Mn3CoPt4 (C2/m)

This crystal was derived from Fe3CoPd4 (C2/m) by replacing Pd by Pt, then replacing Fe by Mn.

The geometry is from PBEsol (VASP, 500 eV cutoff) under symmetry constraints. Values from the machine-learned potential PET-OMat-S follow a separate relaxation.

Computing times, on virtual CPUs of a shared Intel Xeon server
Method | k-points | One run
PBEsol (VASP) | 11×11×6 | not given
PET-OMat-S | n/a | under 1 s on 1 CPU
PBEsol+DMFT (w2dynamics) | 10×10×10 | 13 min on 16 CPUs
One run is the wall time to compute the 8-atom cell from scratch, at fixed geometry with those k-points, plus any analysis of its bands, orbitals and charges, which differs between methods. DMFT's k-points and times are for primitive cells, which can have fewer atoms, and one run covers its bands and all the iterations of its loop.

The formation energy's elemental references include antiferromagnetic fcc Mn. The density of states is a broadened average over interpolated bands, and can be 20% or more from the value at the Fermi level itself. Bulk Mn3CoPt4 was computed with parallel spins. At its relaxed geometry under PBEsol, one antiparallel start ends about 120 meV per magnetic atom lower, so the moment, gap and stability given are not the ground state's.

The crystal is monoclinic (C2/m). Its primitive cell in POSCAR format:
Mn3CoPt4
1.0
4.1619 -1.93 -0.0715
4.1619 1.93 -0.0715
-3.5388 0 6.911
Mn Co Pt
3 1 4
Direct
0 0 0
0.4943 0.4943 0.2653
0.5057 0.5057 0.7347
0 0 0.5
0.2423 0.2423 0.374
0.7577 0.7577 0.626
0.2553 0.2553 0.8752
0.7447 0.7447 0.1248

Formation energy (eV/atom): PBEsol gives −0.220, PET-OMat-S gives −0.310
Spin moment per atom (μB): PBEsol gives 1.66
Volume per atom (Å³): PBEsol gives 13.76, PET-OMat-S gives 14.46
Bulk modulus (GPa): PET-OMat-S gives 145
Density of states at E_F (states/eV per atom): PBEsol gives 0.93

It has no band gap in PBEsol, and the states at the Fermi level are mainly Mn d and Pt d. Dynamical mean-field theory (PBEsol+DMFT in w2dynamics; U = 7.3 eV and J = 0.88 eV on Co d; U = 6 eV and J = 0.76 eV on Mn d) describes the paramagnet at 600 K. Such results depend on U and J. The paramagnet is a bad metal, in which d electrons of Mn scatter too strongly to form quasiparticles, so it has no mass enhancement. It has unscreened d moments of up to 3.8 μB.

At 0 K, PET-OMat-S finds no imaginary vibration in a supercell of 64 atoms.